Crystal record: ZrTiZn2Si4 (P4mm)

ZrTiZn2Si4 was derived from ZrTiCu2Si4 (P4mm) by replacing Cu by Zn.

r2SCAN: meta-GGA DFT (our DFT code), gave the structure
PBEsol: plane-wave DFT (our DFT code), relaxed for itself
PET-OMAD-S: machine-learned potential, relaxed for itself

Computing times, on virtual CPUs of a shared AMD EPYC server
Method | k-points | One run
r2SCAN (our DFT code) | 11×11×5 | 60 s on 1 CPU
PBEsol (our DFT code) | 11×11×5 | 35 s on 1 CPU
r2SCAN+SOC (our DFT code) | 11×11×5 | 2.6 min on 1 CPU
HSE03 (our DFT code) | 9×9×4 | 65 s on 4 CPUs
HSE06 (our DFT code) | 9×9×4 | 64 s on 4 CPUs
PET-OMAD-S | n/a | under 1 s on 1 CPU
One run is the wall time to compute the 8-atom cell from scratch, at fixed geometry with those k-points, plus any analysis of its bands, orbitals and charges, which differs between methods.

The resistivity is only the part that phonons cause in a perfect, ordered crystal, by the Boltzmann equation with harmonic phonons and no thermal expansion. In tests, half of 74 compounds measured 1.1 to 2 times r2SCAN's value, or 1.2 to 2.1 times PBEsol's, in part from their defects. A quarter measured more, carbides often several times as much, and a few about a third less than was computed. The mean over directions is the inverse of the mean conductivity, and is near a polycrystal's value.

The crystal is tetragonal, P4mm (No. 99), with a = 3.684 Å, c = 8.858 Å. Its sites are Si 1a (0, 0, 0.516), 1b (1/2, 1/2, 0.919), 2c (0, 1/2, 0.243); Ti 1b (1/2, 1/2, 0.463); Zn 2c (0, 1/2, 0.720); Zr 1a (0, 0, 0.003).

Method | Formation energy (eV/atom) | Volume per atom (Å³) | Resistivity from phonons at 300 K (mean over directions), in μΩ cm | Bulk modulus (GPa)
r2SCAN | −0.390 | 15.03 | 42.7 | n/a
PBEsol | −0.481 | 14.71 | 41.7 | 128
PET-OMAD-S | −0.495 | 14.72 | n/a | 120

It has no band gap in r2SCAN, and the states at the Fermi level are mainly Ti d, Si p and Zr d. It has none in HSE03 or HSE06 either. BLYP in the program VASP disagrees on the formation energy, giving −0.176 eV/atom.

At 0 K, r2SCAN finds no imaginary vibration in a supercell of 256 atoms.